Relaxed structures: Mg3Hg4Se7

The Mg and Hg atoms of Mg3Hg4Se7 were arranged in different patterns on the sites that they share. All patterns used one cell of 14 atoms with 7 of these sites, and the atoms and the lattice relaxed.

Mg3Hg4Se7 (R3m), R3m order with 14% unlike pairs, relaxed in HSE06:
{"group": "R3m", "cell": {"a": 4.308, "c": 73.582}, "sites": [["Hg", "3a", 0, 0, 0.1423], ["Hg", "3a", 0, 0, 0.4267], ["Hg", "3a", 0, 0, 0.5738], ["Hg", "3a", 0, 0, 0.8579], ["Mg", "3a", 0, 0, 0.2872], ["Mg", "3a", 0, 0, 0.7122], ["Mg", "3a", 0, 0, 0.9998], ["Se", "3a", 0, 0, 0.0349], ["Se", "3a", 0, 0, 0.1785], ["Se", "3a", 0, 0, 0.3223], ["Se", "3a", 0, 0, 0.4629], ["Se", "3a", 0, 0, 0.6101], ["Se", "3a", 0, 0, 0.7473], ["Se", "3a", 0, 0, 0.8942]]}

Mg3Hg4Se7 (R3m), R3m order with 14% unlike pairs, relaxed in PBEsol:
{"group": "R3m", "cell": {"a": 4.287, "c": 73.1}, "sites": [["Hg", "3a", 0, 0, 0.1421], ["Hg", "3a", 0, 0, 0.4264], ["Hg", "3a", 0, 0, 0.5732], ["Hg", "3a", 0, 0, 0.8577], ["Mg", "3a", 0, 0, 0.0002], ["Mg", "3a", 0, 0, 0.2877], ["Mg", "3a", 0, 0, 0.713], ["Se", "3a", 0, 0, 0.1059], ["Se", "3a", 0, 0, 0.2524], ["Se", "3a", 0, 0, 0.39], ["Se", "3a", 0, 0, 0.537], ["Se", "3a", 0, 0, 0.6777], ["Se", "3a", 0, 0, 0.8215], ["Se", "3a", 0, 0, 0.965]]}

Mg3Hg4Se7 (R3m), R3m order with 14% unlike pairs, relaxed in r2SCAN:
{"group": "R3m", "cell": {"a": 4.305, "c": 73.656}, "sites": [["Hg", "3a", 0, 0, 0.142], ["Hg", "3a", 0, 0, 0.426], ["Hg", "3a", 0, 0, 0.5734], ["Hg", "3a", 0, 0, 0.8577], ["Mg", "3a", 0, 0, 0.0002], ["Mg", "3a", 0, 0, 0.2879], ["Mg", "3a", 0, 0, 0.7127], ["Se", "3a", 0, 0, 0.1057], ["Se", "3a", 0, 0, 0.2529], ["Se", "3a", 0, 0, 0.3896], ["Se", "3a", 0, 0, 0.5373], ["Se", "3a", 0, 0, 0.6777], ["Se", "3a", 0, 0, 0.8215], ["Se", "3a", 0, 0, 0.9652]]}

Mg3Hg4Se7 (R3m), R3m order with 14% unlike pairs, relaxed in r2SCAN+D3(BJ):
{"group": "R3m", "cell": {"a": 4.281, "c": 73.256}, "sites": [["Hg", "3a", 0, 0, 0.1423], ["Hg", "3a", 0, 0, 0.4266], ["Hg", "3a", 0, 0, 0.574], ["Hg", "3a", 0, 0, 0.8581], ["Mg", "3a", 0, 0, 0.2873], ["Mg", "3a", 0, 0, 0.712], ["Mg", "3a", 0, 0, 0.9998], ["Se", "3a", 0, 0, 0.0348], ["Se", "3a", 0, 0, 0.1785], ["Se", "3a", 0, 0, 0.3223], ["Se", "3a", 0, 0, 0.4627], ["Se", "3a", 0, 0, 0.6104], ["Se", "3a", 0, 0, 0.747], ["Se", "3a", 0, 0, 0.8943]]}

Mg3Hg4Se7 (R3m), R3m order with 43% unlike pairs, relaxed in HSE06:
{"group": "R3m", "cell": {"a": 4.314, "c": 73.282}, "sites": [["Hg", "3a", 0, 0, 0.1426], ["Hg", "3a", 0, 0, 0.2866], ["Hg", "3a", 0, 0, 0.5708], ["Hg", "3a", 0, 0, 0.7145], ["Mg", "3a", 0, 0, 0.0013], ["Mg", "3a", 0, 0, 0.4293], ["Mg", "3a", 0, 0, 0.8574], ["Se", "3a", 0, 0, 0.1062], ["Se", "3a", 0, 0, 0.2502], ["Se", "3a", 0, 0, 0.394], ["Se", "3a", 0, 0, 0.5342], ["Se", "3a", 0, 0, 0.6781], ["Se", "3a", 0, 0, 0.8221], ["Se", "3a", 0, 0, 0.966]]}

Mg3Hg4Se7 (R3m), R3m order with 43% unlike pairs, relaxed in PBEsol:
{"group": "R3m", "cell": {"a": 4.297, "c": 72.657}, "sites": [["Hg", "3a", 0, 0, 0.1427], ["Hg", "3a", 0, 0, 0.2867], ["Hg", "3a", 0, 0, 0.5709], ["Hg", "3a", 0, 0, 0.7146], ["Mg", "3a", 0, 0, 0.0014], ["Mg", "3a", 0, 0, 0.4294], ["Mg", "3a", 0, 0, 0.8575], ["Se", "3a", 0, 0, 0.1061], ["Se", "3a", 0, 0, 0.2502], ["Se", "3a", 0, 0, 0.3939], ["Se", "3a", 0, 0, 0.5342], ["Se", "3a", 0, 0, 0.678], ["Se", "3a", 0, 0, 0.822], ["Se", "3a", 0, 0, 0.9658]]}

Mg3Hg4Se7 (R3m), R3m order with 43% unlike pairs, relaxed in r2SCAN:
{"group": "R3m", "cell": {"a": 4.314, "c": 73.27}, "sites": [["Hg", "3a", 0, 0, 0.1425], ["Hg", "3a", 0, 0, 0.2867], ["Hg", "3a", 0, 0, 0.5707], ["Hg", "3a", 0, 0, 0.7145], ["Mg", "3a", 0, 0, 0.0014], ["Mg", "3a", 0, 0, 0.4294], ["Mg", "3a", 0, 0, 0.8574], ["Se", "3a", 0, 0, 0.106], ["Se", "3a", 0, 0, 0.2503], ["Se", "3a", 0, 0, 0.3941], ["Se", "3a", 0, 0, 0.534], ["Se", "3a", 0, 0, 0.678], ["Se", "3a", 0, 0, 0.8222], ["Se", "3a", 0, 0, 0.9661]]}

Mg3Hg4Se7 (R3m), R3m order with 29% unlike pairs, relaxed in HSE06:
{"group": "R3m", "cell": {"a": 4.311, "c": 73.43}, "sites": [["Hg", "3a", 0, 0, 0.1415], ["Hg", "3a", 0, 0, 0.573], ["Hg", "3a", 0, 0, 0.7137], ["Hg", "3a", 0, 0, 0.8571], ["Mg", "3a", 0, 0, 0.2865], ["Mg", "3a", 0, 0, 0.4269], ["Mg", "3a", 0, 0, 0.999], ["Se", "3a", 0, 0, 0.0342], ["Se", "3a", 0, 0, 0.1778], ["Se", "3a", 0, 0, 0.3217], ["Se", "3a", 0, 0, 0.4621], ["Se", "3a", 0, 0, 0.6095], ["Se", "3a", 0, 0, 0.7501], ["Se", "3a", 0, 0, 0.8935]]}

Mg3Hg4Se7 (R3m), R3m order with 29% unlike pairs, relaxed in PBEsol:
{"group": "R3m", "cell": {"a": 4.292, "c": 72.872}, "sites": [["Hg", "3a", 0, 0, 0.1415], ["Hg", "3a", 0, 0, 0.5729], ["Hg", "3a", 0, 0, 0.7137], ["Hg", "3a", 0, 0, 0.857], ["Mg", "3a", 0, 0, 0.2864], ["Mg", "3a", 0, 0, 0.4269], ["Mg", "3a", 0, 0, 0.9991], ["Se", "3a", 0, 0, 0.0344], ["Se", "3a", 0, 0, 0.1778], ["Se", "3a", 0, 0, 0.3218], ["Se", "3a", 0, 0, 0.4623], ["Se", "3a", 0, 0, 0.6094], ["Se", "3a", 0, 0, 0.7501], ["Se", "3a", 0, 0, 0.8934]]}

Mg3Hg4Se7 (R3m), R3m order with 29% unlike pairs, relaxed in r2SCAN:
{"group": "R3m", "cell": {"a": 4.309, "c": 73.466}, "sites": [["Hg", "3a", 0, 0, 0.1414], ["Hg", "3a", 0, 0, 0.5732], ["Hg", "3a", 0, 0, 0.7137], ["Hg", "3a", 0, 0, 0.8572], ["Mg", "3a", 0, 0, 0.2866], ["Mg", "3a", 0, 0, 0.4268], ["Mg", "3a", 0, 0, 0.999], ["Se", "3a", 0, 0, 0.0341], ["Se", "3a", 0, 0, 0.1777], ["Se", "3a", 0, 0, 0.3217], ["Se", "3a", 0, 0, 0.4619], ["Se", "3a", 0, 0, 0.6097], ["Se", "3a", 0, 0, 0.7501], ["Se", "3a", 0, 0, 0.8935]]}

Mg3Hg4Se7 (R3m), R3m order with 29% unlike pairs, relaxed in r2SCAN+D3(BJ):
{"group": "R3m", "cell": {"a": 4.286, "c": 73.039}, "sites": [["Hg", "3a", 0, 0, 0.1414], ["Hg", "3a", 0, 0, 0.5733], ["Hg", "3a", 0, 0, 0.7137], ["Hg", "3a", 0, 0, 0.8572], ["Mg", "3a", 0, 0, 0.2866], ["Mg", "3a", 0, 0, 0.4267], ["Mg", "3a", 0, 0, 0.999], ["Se", "3a", 0, 0, 0.0341], ["Se", "3a", 0, 0, 0.1777], ["Se", "3a", 0, 0, 0.3218], ["Se", "3a", 0, 0, 0.4619], ["Se", "3a", 0, 0, 0.6098], ["Se", "3a", 0, 0, 0.7502], ["Se", "3a", 0, 0, 0.8935]]}
